Relaxed structures: LaSF

Superlattices of LaSF and LaSeF were built with (100) interfaces. Each has n planes of S and then n of Se, and n was varied. Each stands free: its atoms and lattice relaxed, so the two kinds of layer share one in-plane lattice. The two pure crystals are given unstrained, in the same structure.

LaSF (P4/nmm), relaxed in HSE06 (VASP):
{"group": "P4/nmm", "origin": 2, "cell": {"a": 4.036, "c": 6.981}, "sites": [["F", "2a", 0.25, 0.75, 0], ["La", "2c", 0.25, 0.25, 0.7691], ["S", "2c", 0.25, 0.25, 0.35]]}

La2SeSF2 (P4mm), 1 + 1 superlattice, relaxed in PBEsol (VASP):
{"group": "P4mm", "cell": {"a": 4.051, "c": 7.011}, "sites": [["F", "2c", 0, 0.5, 0.0014], ["La", "1a", 0, 0, 0.2243], ["La", "1b", 0.5, 0.5, 0.7765], ["S", "1b", 0.5, 0.5, 0.3486], ["Se", "1a", 0, 0, 0.6478]]}

La2SeSF2 (P4mm), 1 + 1 superlattice, relaxed in r2SCAN (VASP):
{"group": "P4mm", "cell": {"a": 4.101, "c": 7.076}, "sites": [["F", "2c", 0, 0.5, 0.0013], ["La", "1a", 0, 0, 0.2244], ["La", "1b", 0.5, 0.5, 0.7769], ["S", "1b", 0.5, 0.5, 0.3462], ["Se", "1a", 0, 0, 0.6498]]}

La2SeSF2 (P21/m), 2 + 2 superlattice, relaxed in PBEsol (VASP):
{"group": "P2_1/m", "cell": {"a": 6.997, "b": 4.05, "c": 8.116, "beta": 90.0}, "sites": [["F", "2e", 0.0001, 0.75, 0.8784], ["F", "2e", 0.0006, 0.75, 0.3716], ["La", "2e", 0.2178, 0.25, 0.3694], ["La", "2e", 0.2313, 0.25, 0.8811], ["S", "2e", 0.349, 0.75, 0.1247], ["Se", "2e", 0.3516, 0.75, 0.625]]}

La2SeSF2 (P21/m), 2 + 2 superlattice, relaxed in r2SCAN (VASP):
{"group": "P2_1/m", "cell": {"a": 7.06, "b": 4.1, "c": 8.216, "beta": 90.01}, "sites": [["F", "2e", 0.0004, 0.25, 0.1218], ["F", "2e", 0.0011, 0.75, 0.3718], ["La", "2e", 0.2182, 0.25, 0.3695], ["La", "2e", 0.2307, 0.25, 0.881], ["S", "2e", 0.3471, 0.75, 0.1242], ["Se", "2e", 0.3494, 0.75, 0.6255]]}

LaSeF (P4/nmm), relaxed in HSE06 (VASP):
{"group": "P4/nmm", "origin": 2, "cell": {"a": 4.134, "c": 7.195}, "sites": [["F", "2a", 0.25, 0.75, 0], ["La", "2c", 0.25, 0.25, 0.7806], ["Se", "2c", 0.25, 0.25, 0.351]]}

LaSeF (P4/nmm), relaxed in PBEsol (VASP):
{"group": "P4/nmm", "origin": 2, "cell": {"a": 4.1, "c": 7.106}, "sites": [["F", "2a", 0.25, 0.75, 0], ["La", "2c", 0.25, 0.25, 0.7818], ["Se", "2c", 0.25, 0.25, 0.3514]]}
